Cu5Al2Si (I4/mmm)

The starting structure is a calculated one from the Alexandria database (agm003262281).

We optimised the atoms and lattice with plane-wave r2SCAN in our DFT code, keeping the symmetry. For comparison we relaxed it with PBEsol (our DFT code) and the machine-learned potential MACE-MPA-0.

Computing times, on virtual CPUs of a shared AMD EPYC server
Method | k-points | One run
r2SCAN (our DFT code) | 11×11×11 | 85 s on 1 CPU
r2SCAN (VASP) | 11×11×11 | not given
PBEsol (our DFT code) | 11×11×11 | 39 s on 1 CPU
TASK (VASP) | 11×11×11 | not given
r2SCAN+D4 (our DFT code) | 11×11×11 | 44 s on 1 CPU
HSE06 (our DFT code) | 10×10×10 | 46 s on 16 CPUs
MACE-MPA-0 | n/a | under 1 s on 1 CPU
One run is the wall time to compute the 8-atom cell from scratch, at fixed geometry with those k-points, plus any analysis of its bands, orbitals and charges, which differs between methods.

The density of states is a broadened average over interpolated bands, and can be 20% or more from the value at the Fermi level itself.

The crystal is tetragonal (I4/mmm). Its primitive cell in JSON:
{"lattice_angstrom": [[0.0, -3.7755, 0.0], [-3.7755, 0.0, 0.0], [1.8878, -1.8878, -6.9434]], "species": ["Al", "Al", "Si", "Cu", "Cu", "Cu", "Cu", "Cu"], "fractional": [[0.248, 0.752, 0.5039], [0.752, 0.248, 0.4961], [0.5, 0.5, 0.0], [0.0, 0.0, 0.0], [0.6223, 0.8777, 0.7553], [0.3777, 0.1223, 0.2447], [0.1223, 0.3777, 0.7553], [0.8777, 0.6223, 0.2447]]}

Formation energy (eV/atom): r2SCAN gives −0.090, PBEsol gives −0.114, MACE-MPA-0 gives −0.096
Volume per atom (Å³): r2SCAN gives 12.37, PBEsol gives 12.30, MACE-MPA-0 gives 12.63
Bulk modulus (GPa): PBEsol gives 142, MACE-MPA-0 gives 129
Density of states at E_F (states/eV per atom): r2SCAN gives 0.27, PBEsol gives 0.28
Highest phonon at Γ (cm⁻¹): PBEsol gives 381, MACE-MPA-0 gives 366

It has no band gap in r2SCAN. It has none in HSE06 either.

At 0 K, PBEsol finds no imaginary vibration at the zone centre.